Relaxed structures: Si3CGe2

In Si3CGe2, one Ge atom in 8 (site 1 of 2) was replaced by As, Sn or Sb. All runs used one cell of 24 atoms, in which the atoms and the lattice relaxed.

Si3CGe2 (P3m1), relaxed in LDA (CP2K):
{"group": "P3m1", "cell": {"a": 3.596, "c": 8.985}, "sites": [["C", "1c", "2/3", "1/3", 0.0885], ["Ge", "1a", 0, 0, 0.7671], ["Ge", "1b", "1/3", "2/3", 0.4033], ["Si", "1a", 0, 0, 0.029], ["Si", "1b", "1/3", "2/3", 0.6639], ["Si", "1c", "2/3", "1/3", 0.2982]]}

As substituting for Ge (site 1 of 2) in Si3CGe2 (P3m1), 1 in 8, relaxed in r2SCAN (VASP):
{"group": "P3m1", "cell": {"a": 7.351, "c": 8.984}, "sites": [["As", "1a", 0, 0, 0.4021], ["C", "1c", "2/3", "1/3", 0.0863], ["C", "3d", 0.1547, 0.3094, 0.0879], ["Ge", "1b", "1/3", "2/3", 0.7728], ["Ge", "3d", 0.334, 0.167, 0.7641], ["Ge", "3d", 0.5015, 0.003, 0.4021], ["Si", "1a", 0, 0, 0.6667], ["Si", "1b", "1/3", "2/3", 0.0399], ["Si", "1c", "2/3", "1/3", 0.296], ["Si", "3d", 0.003, 0.5015, 0.6666], ["Si", "3d", 0.1692, 0.3384, 0.2962], ["Si", "3d", 0.318, 0.159, 0.0284]]}

As substituting for Ge (site 1 of 2) in Si3CGe2 (P3m1), 1 in 8, relaxed in PBEsol (Quantum ESPRESSO):
{"group": "P3m1", "cell": {"a": 7.306, "c": 8.999}, "sites": [["As", "1a", 0, 0, 0.4009], ["C", "1c", "2/3", "1/3", 0.0844], ["C", "3d", 0.1575, 0.3151, 0.0866], ["Ge", "1b", "1/3", "2/3", 0.7748], ["Ge", "3d", 0.3343, 0.1672, 0.7656], ["Ge", "3d", 0.5018, 0.0037, 0.403], ["Si", "1a", 0, 0, 0.666], ["Si", "1b", "1/3", "2/3", 0.0409], ["Si", "1c", "2/3", "1/3", 0.2942], ["Si", "3d", 0.0033, 0.5017, 0.6663], ["Si", "3d", 0.17, 0.3401, 0.2952], ["Si", "3d", 0.3218, 0.1609, 0.0295]]}

As substituting for Ge (site 1 of 2) in Si3CGe2 (P3m1), 1 in 8, relaxed in LDA (CP2K):
{"group": "P3m1", "cell": {"a": 7.234, "c": 8.911}, "sites": [["As", "1a", 0, 0, 0.4013], ["C", "1c", "2/3", "1/3", 0.086], ["C", "3d", 0.157, 0.3141, 0.0871], ["Ge", "1b", "1/3", "2/3", 0.7741], ["Ge", "3d", 0.3344, 0.1672, 0.7648], ["Ge", "3d", 0.5017, 0.0033, 0.4027], ["Si", "1a", 0, 0, 0.6668], ["Si", "1b", "1/3", "2/3", 0.0405], ["Si", "1c", "2/3", "1/3", 0.2958], ["Si", "3d", 0.0034, 0.5017, 0.6663], ["Si", "3d", 0.1702, 0.3405, 0.2957], ["Si", "3d", 0.3218, 0.1609, 0.0285]]}

Sn substituting for Ge (site 1 of 2) in Si3CGe2 (P3m1), 1 in 8, relaxed in r2SCAN (VASP):
{"group": "P3m1", "cell": {"a": 7.362, "c": 9.151}, "sites": [["C", "1c", "2/3", "1/3", 0.0924], ["C", "3d", 0.1712, 0.3423, 0.0851], ["Ge", "1b", "1/3", "2/3", 0.7633], ["Ge", "3d", 0.0002, 0.5001, 0.4017], ["Ge", "3d", 0.3411, 0.1706, 0.7689], ["Si", "1a", 0, 0, 0.6876], ["Si", "1b", "1/3", "2/3", 0.0235], ["Si", "1c", "2/3", "1/3", 0.3], ["Si", "3d", 0.0012, 0.5006, 0.6627], ["Si", "3d", 0.1726, 0.3451, 0.2923], ["Si", "3d", 0.3418, 0.1709, 0.0291], ["Sn", "1a", 0, 0, 0.4133]]}

Sn substituting for Ge (site 1 of 2) in Si3CGe2 (P3m1), 1 in 8, relaxed in PBEsol (Quantum ESPRESSO):
{"group": "P3m1", "cell": {"a": 7.307, "c": 9.17}, "sites": [["C", "1c", "2/3", "1/3", 0.0911], ["C", "3d", 0.1708, 0.3416, 0.0829], ["Ge", "1b", "1/3", "2/3", 0.7651], ["Ge", "3d", 0.0004, 0.5002, 0.4023], ["Ge", "3d", 0.3425, 0.1712, 0.7712], ["Si", "1a", 0, 0, 0.6891], ["Si", "1b", "1/3", "2/3", 0.0246], ["Si", "1c", "2/3", "1/3", 0.298], ["Si", "3d", 0.0013, 0.5007, 0.662], ["Si", "3d", 0.1724, 0.3449, 0.2894], ["Si", "3d", 0.3418, 0.1709, 0.031], ["Sn", "1a", 0, 0, 0.4156]]}

Sn substituting for Ge (site 1 of 2) in Si3CGe2 (P3m1), 1 in 8, relaxed in LDA (CP2K):
{"group": "P3m1", "cell": {"a": 7.241, "c": 9.067}, "sites": [["C", "1c", "2/3", "1/3", 0.0915], ["C", "3d", 0.1705, 0.341, 0.0845], ["Ge", "1b", "1/3", "2/3", 0.7642], ["Ge", "3d", 0.0001, 0.5, 0.4021], ["Ge", "3d", 0.3413, 0.1707, 0.7699], ["Si", "1a", 0, 0, 0.687], ["Si", "1b", "1/3", "2/3", 0.0239], ["Si", "1c", "2/3", "1/3", 0.299], ["Si", "3d", 0.0012, 0.5006, 0.6624], ["Si", "3d", 0.1723, 0.3446, 0.2914], ["Si", "3d", 0.3406, 0.1703, 0.0299], ["Sn", "1a", 0, 0, 0.4136]]}

Sb substituting for Ge (site 1 of 2) in Si3CGe2 (P3m1), 1 in 8, relaxed in r2SCAN (VASP):
{"group": "P3m1", "cell": {"a": 7.395, "c": 9.085}, "sites": [["C", "1c", "2/3", "1/3", 0.0894], ["C", "3d", 0.1668, 0.3336, 0.0844], ["Ge", "1b", "1/3", "2/3", 0.766], ["Ge", "3d", 0.3414, 0.1707, 0.7681], ["Ge", "3d", 0.5014, 0.0028, 0.4015], ["Sb", "1a", 0, 0, 0.4083], ["Si", "1a", 0, 0, 0.6892], ["Si", "1b", "1/3", "2/3", 0.0288], ["Si", "1c", "2/3", "1/3", 0.2976], ["Si", "3d", 0.0022, 0.5011, 0.6642], ["Si", "3d", 0.176, 0.3521, 0.2915], ["Si", "3d", 0.3358, 0.1679, 0.0305]]}

Sb substituting for Ge (site 1 of 2) in Si3CGe2 (P3m1), 1 in 8, relaxed in LDA (CP2K):
{"group": "P3m1", "cell": {"a": 7.274, "c": 9.006}, "sites": [["C", "1c", "2/3", "1/3", 0.0892], ["C", "3d", 0.165, 0.33, 0.0839], ["Ge", "1b", "1/3", "2/3", 0.768], ["Ge", "3d", 0.3417, 0.1708, 0.7685], ["Ge", "3d", 0.5015, 0.003, 0.4016], ["Sb", "1a", 0, 0, 0.4089], ["Si", "1a", 0, 0, 0.6891], ["Si", "1b", "1/3", "2/3", 0.0305], ["Si", "1c", "2/3", "1/3", 0.2971], ["Si", "3d", 0.0029, 0.5015, 0.6638], ["Si", "3d", 0.1763, 0.3526, 0.291], ["Si", "3d", 0.3333, 0.1666, 0.0303]]}
